Relaxed structures: Zr3Nb2Ga3

In Zr3Nb2Ga3, one Ga atom in 12 was replaced by Zn, Cd or Sn. All runs used one cell of 32 atoms, in which the atoms and the lattice relaxed.

Zr3Nb2Ga3 (P63/mcm), relaxed in PBEsol:
{"group": "P6_3/mcm", "cell": {"a": 7.93, "c": 5.392}, "sites": [["Ga", "6g", 0, 0.3972, 0.75], ["Nb", "4d", "1/3", "2/3", 0], ["Zr", "6g", 0, 0.2481, 0.25]]}

Zn substituting for Ga in Zr3Nb2Ga3 (P63/mcm), 1 in 12, relaxed in PBEsol:
{"group": "Amm2", "cell": {"a": 10.723, "b": 13.768, "c": 7.937}, "sites": [["Ga", "2a", 0, 0, 0.6032], ["Ga", "4c", 0.252, 0, 0.3976], ["Ga", "4d", 0, 0.1988, 0.1988], ["Ga", "4e", 0.5, 0.1981, 0.1973], ["Ga", "8f", 0.2501, 0.1982, 0.8019], ["Nb", "8f", 0.1254, 0.1665, 0.5], ["Nb", "8f", 0.3755, 0.1668, 0.4998], ["Zn", "2b", 0.5, 0, 0.6018], ["Zr", "2a", 0, 0, 0.2489], ["Zr", "2b", 0.5, 0, 0.2475], ["Zr", "4c", 0.2507, 0, 0.752], ["Zr", "4d", 0, 0.1242, 0.8762], ["Zr", "4e", 0.5, 0.1241, 0.8747], ["Zr", "8f", 0.2501, 0.1241, 0.1246]]}

Cd substituting for Ga in Zr3Nb2Ga3 (P63/mcm), 1 in 12, relaxed in PBEsol:
{"group": "Amm2", "cell": {"a": 10.746, "b": 13.848, "c": 7.956}, "sites": [["Cd", "2b", 0.5, 0, 0.5979], ["Ga", "2a", 0, 0, 0.6037], ["Ga", "4c", 0.254, 0, 0.3987], ["Ga", "4d", 0, 0.1988, 0.1988], ["Ga", "4e", 0.5, 0.1976, 0.199], ["Ga", "8f", 0.2484, 0.1974, 0.8014], ["Nb", "8f", 0.125, 0.1663, 0.4998], ["Nb", "8f", 0.3737, 0.1706, 0.4985], ["Zr", "2a", 0, 0, 0.2494], ["Zr", "2b", 0.5, 0, 0.2353], ["Zr", "4c", 0.2471, 0, 0.7551], ["Zr", "4d", 0, 0.1245, 0.8763], ["Zr", "4e", 0.5, 0.1274, 0.8783], ["Zr", "8f", 0.2497, 0.1247, 0.1257]]}

Sn substituting for Ga in Zr3Nb2Ga3 (P63/mcm), 1 in 12, relaxed in PBEsol:
{"group": "Amm2", "cell": {"a": 10.837, "b": 13.8, "c": 7.951}, "sites": [["Ga", "2a", 0, 0, 0.6023], ["Ga", "4c", 0.25, 0, 0.3978], ["Ga", "4d", 0, 0.1985, 0.1983], ["Ga", "4e", 0.5, 0.1986, 0.2012], ["Ga", "8f", 0.2485, 0.1979, 0.8006], ["Nb", "8f", 0.1241, 0.1665, 0.4996], ["Nb", "8f", 0.3727, 0.1704, 0.4985], ["Sn", "2b", 0.5, 0, 0.601], ["Zr", "2a", 0, 0, 0.2475], ["Zr", "2b", 0.5, 0, 0.2384], ["Zr", "4c", 0.2458, 0, 0.7544], ["Zr", "4d", 0, 0.1245, 0.8752], ["Zr", "4e", 0.5, 0.1277, 0.8813], ["Zr", "8f", 0.2499, 0.1249, 0.1249]]}
